Relaxed structures: Te

The amount of I in strained Te was varied, by putting it in place of one Te atom in cells of 27, 18 and 9 atoms. In each cell the atoms and the lattice normal to the strained plane relaxed.

I substituting for Te in Te (P3221), under +1% of biaxial strain in the (0001) plane, 3.7% I, relaxed in PBE+D3(BJ) (GPAW):
27
Lattice="-6.5452 3.7606 6.0956 -6.5136 -3.7606 -6.0605 -0.0158 -7.5486 6.0956" pbc="T T T"
Te -5.905 -4.828 -4.033
Te -7.631 -3.804 -1.923
Te -8.059 -6.185 -0.266
Te -10.33 -2.778 0.075
Te -5.858 -2.762 0.157
Te -1.572 -4.789 1.989
Te -3.755 -1.034 2.03
Te -3.767 -8.58 2.061
I -8.218 -8.398 2.063
Te -10.285 -4.816 2.063
Te -5.93 -4.816 2.094
Te -8.136 -1.04 2.102
Te -3.296 -3.693 3.986
Te -5.502 -7.594 4.128
Te -12.028 -3.758 4.051
Te -7.7 -3.814 4.1
Te -9.885 -0.044 4.11
Te -5.512 -0.03 4.075
Te -10.213 -7.429 4.392
Te -12.489 -6.609 6.049
Te -3.758 -6.587 6.059
Te -10.303 -2.796 6.112
Te -5.933 -2.793 6.086
Te -8.104 0.983 6.077
Te -8.239 -6.547 6.201
Te -5.949 -4.827 8.093
Te -7.764 -3.863 10.03

I substituting for Te in Te (P3221), under +1% of biaxial strain in the (0001) plane, 5.56% I, relaxed in PBE+D3(BJ) (GPAW):
18
Lattice="-6.5294 3.7698 -0.0045 -6.5294 -3.7698 -0.009 0.0121 0.007 11.868" pbc="T T T"
Te -5.748 -2.713 0.036
Te -3.734 -1.067 1.974
I -8.189 -0.891 1.969
Te -5.916 2.713 1.974
Te -1.302 -0.146 3.911
Te -5.536 -0.011 4.019
Te -10.197 0.111 4.21
Te -5.888 -2.753 5.938
Te -8.085 1.105 5.9
Te -3.674 1.017 5.964
Te -8.076 -1.072 7.903
Te -3.68 -1.147 7.908
Te -5.854 2.618 7.908
Te -5.558 -0.07 9.851
Te -9.957 0.024 9.907
Te -1.185 -0.038 9.877
Te -8.041 1.356 11.596
Te -3.736 1.029 11.796

I substituting for Te in Te (P3221), under +1% of biaxial strain in the (0001) plane, 11.1% I, relaxed in PBE+D3(BJ) (GPAW):
9
Lattice="-4.4233 0.0443 5.925 2.1063 -3.7257 5.8203 2.1063 3.8138 5.877" pbc="T T T"
Te 0.66 -1.202 1.985
Te -1.372 -0.083 3.998
Te 0.54 1.409 5.781
I 0.616 -1.163 7.804
Te -1.517 2.557 7.809
Te 2.991 0.137 9.809
Te -1.623 0.152 9.982
Te -1.529 -2.527 11.607
Te 0.39 1.25 11.713
